Relaxed structures: Ga2PAs

Films of Ga2PAs with (11-20) faces were cut to different thicknesses. Each has the bulk's composition, and bare surfaces. Indices refer to the conventional cell of the ordered crystal (R3m). On the cubic axes of the simpler crystal in which P and As aren't told apart, (11-20) is of the type {110}. The in-plane lattice was held at the bulk's, and all atoms relaxed.

The (11-20) surface of Ga2PAs (R3m), 3.9 Å film, relaxed in PBEsol (VASP):
8
Lattice="6.7961 0.0001 0 -2.2633 6.4048 0 0 0 14.961" pbc="T T F"
As 0.963 4.124 6.187
P 5.486 0.925 6.36
Ga -0.974 3.067 7.206
Ga 1.325 6.295 7.218
Ga 2.457 3.092 7.743
Ga -2.106 6.269 7.755
P 4.355 4.128 8.601
As 2.095 0.922 8.774

The (11-20) surface of Ga2PAs (R3m), 5.9 Å film, relaxed in PBEsol (VASP):
12
Lattice="6.7961 0.0001 0 -2.2633 6.4048 0 0 0 16.922" pbc="T T F"
As 1.159 3.968 6.208
P 5.673 0.809 6.338
Ga 1.336 6.299 6.834
Ga -0.995 3.07 6.89
Ga 6.555 0.117 8.461
As 2.098 0.916 8.461
Ga 2.094 3.38 8.461
P 4.368 4.122 8.461
Ga -0.995 3.07 10.032
Ga 1.336 6.299 10.088
P 5.673 0.809 10.584
As 1.159 3.968 10.714

The (11-20) surface of Ga2PAs (R3m), 7.8 Å film, relaxed in PBEsol (VASP):
16
Lattice="6.7961 0.0001 0 -2.2633 6.4048 0 0 0 18.883" pbc="T T F"
As 1.152 3.975 6.151
P 5.678 0.804 6.364
Ga 1.373 6.256 6.935
Ga -0.935 3.046 6.988
Ga 2.187 3.316 8.294
Ga 6.634 0.057 8.391
As 2.153 0.88 8.529
P 4.418 4.082 8.498
P 5.55 0.88 10.385
As 1.021 4.083 10.354
Ga 5.503 3.26 10.492
Ga 3.318 0.114 10.589
Ga 2.505 3.053 11.948
Ga -2.067 6.249 11.895
P 4.546 4.007 12.519
As 2.284 0.772 12.732
